Relaxed structures: SbPS

In SbPS, a fraction x of the Sb atoms was replaced by Bi. Every composition used one cell of 12 atoms with 4 of these sites, and the atoms and the lattice relaxed.

SbPS (P1), relaxed in r2SCAN+D3(BJ) (our DFT code):
12
Lattice="2.3071 5.4806 -0.1277 2.3223 -3.3522 -6.3061 -4.3496 2.2353 -6.3811" pbc="T T T"
Sb -1.983 -1.061 -12.66
P -1.583 2.196 -10.949
S 1.625 1.985 -9.295
Sb -1.431 0.411 -8.033
Sb 0.185 2.238 -6.381
P -0.88 5.434 -6.347
P 1.302 -0.1 -6.245
P 0.585 5.495 -4.669
S 3.282 2.007 -4.395
S -1.207 2.061 -4.368
S 1.485 -0.197 -2.887
Sb 0.736 3.71 -1.753

SbPS (P1), relaxed in optB88-vdW (CP2K):
12
Lattice="2.4535 5.6671 -0.2477 2.3061 -3.2578 -6.2379 -4.4326 2.368 -6.4578" pbc="T T T"
Sb -2.118 -0.849 -12.624
P -1.581 2.499 -11.031
S 1.676 2.29 -9.369
Sb -1.449 0.563 -8.13
P -0.779 5.701 -6.523
Sb 0.172 2.43 -6.4
P 1.364 0.054 -6.289
P 0.709 5.778 -4.807
S -1.284 2.204 -4.359
S 3.312 2.225 -4.373
S 1.513 -0.098 -2.897
Sb 0.841 3.841 -1.906

BiSb3P4S4 (P1), relaxed in optB88-vdW (CP2K):
12
Lattice="2.4604 5.7034 -0.2372 2.3119 -3.29 -6.2401 -4.4596 2.3785 -6.4581" pbc="T T T"
Bi -2.112 -0.771 -12.638
P -1.583 2.565 -11.003
S 1.645 2.252 -9.398
Sb -1.445 0.522 -8.132
P -0.78 5.712 -6.534
Sb 0.154 2.417 -6.4
P 1.395 0.067 -6.266
P 0.692 5.778 -4.816
S -1.301 2.172 -4.363
S 3.265 2.275 -4.307
S 1.519 -0.166 -2.898
Sb 0.84 3.887 -1.907

BiSbP2S2 (P1), relaxed in r2SCAN+D3(BJ) (our DFT code):
12
Lattice="2.3512 5.5681 -0.1415 2.317 -3.3625 -6.2468 -4.4069 2.2815 -6.3624" pbc="T T T"
Bi -2.032 -0.945 -12.587
P -1.612 2.302 -10.894
S 1.602 1.968 -9.271
Sb -1.443 0.44 -8.015
Bi 0.188 2.38 -6.353
P -0.838 5.534 -6.344
P 1.348 -0.072 -6.215
P 0.609 5.626 -4.66
S -1.304 2.106 -4.277
S 3.233 2.068 -4.29
S 1.471 -0.275 -2.895
Sb 0.778 3.764 -1.781

BiSbP2S2 (P1), relaxed in optB88-vdW (CP2K):
12
Lattice="2.4802 5.7251 -0.2303 2.3201 -3.3052 -6.2393 -4.4834 2.3753 -6.4524" pbc="T T T"
Bi -2.143 -0.808 -12.638
P -1.599 2.527 -11.007
S 1.659 2.201 -9.388
Sb -1.456 0.532 -8.136
P -0.741 5.733 -6.502
Bi 0.179 2.52 -6.407
P 1.421 0.03 -6.28
P 0.723 5.854 -4.776
S -1.368 2.225 -4.304
S 3.273 2.247 -4.312
S 1.501 -0.197 -2.927
Sb 0.866 3.86 -1.906

Bi3SbP4S4 (P1), relaxed in optB88-vdW (CP2K):
12
Lattice="2.4952 5.6885 -0.3558 2.2815 -3.1138 -6.1968 -4.4909 2.4964 -6.5706" pbc="T T T"
Sb 0.314 5.068 -13.01
P -1.668 2.721 -11.176
S 1.645 2.534 -9.463
Bi -1.472 0.699 -8.29
P -0.764 5.829 -6.655
Bi 0.21 2.651 -6.456
P 1.348 0.136 -6.331
P 0.718 5.962 -4.926
S 3.295 2.327 -4.425
S -1.383 2.369 -4.365
S 1.472 0.03 -2.931
Bi 0.896 3.787 -2.076

BiPS (P1), relaxed in r2SCAN+D3(BJ) (our DFT code) (doubtful: the cells may differ in a second way, such as a distortion that only some of them made, so their differences needn't come from the stated change):
12
Lattice="2.113 5.3962 -0.3275 2.3625 -3.1665 -6.1898 -4.2944 2.5397 -6.4438" pbc="T T T"
Bi -1.838 -0.269 -12.527
P -1.619 2.626 -10.984
S 1.494 2.273 -9.332
Bi -1.247 0.643 -8.145
P -0.915 5.26 -6.632
Bi 0.184 2.742 -6.374
P 1.357 -0.291 -6.341
P 0.403 5.637 -4.831
S 2.977 2.166 -4.407
S -1.408 2.321 -4.37
S 1.403 -0.112 -2.852
Bi 0.775 3.655 -1.992

BiPS (P1), relaxed in optB88-vdW (CP2K) (doubtful: the cells may differ in a second way, such as a distortion that only some of them made, so their differences needn't come from the stated change):
12
Lattice="2.1053 5.5345 -0.3736 2.4768 -3.2473 -6.2624 -4.3722 2.6922 -6.5145" pbc="T T T"
Bi -1.801 -0.173 -12.646
P -1.598 2.814 -11.113
S 1.566 2.359 -9.475
Bi -1.237 0.699 -8.264
P -0.931 5.425 -6.753
P 1.441 -0.312 -6.44
Bi 0.2 2.872 -6.444
P 0.403 5.859 -4.912
S 2.992 2.25 -4.49
S -1.485 2.452 -4.43
S 1.461 -0.131 -2.9
Bi 0.763 3.744 -2.062
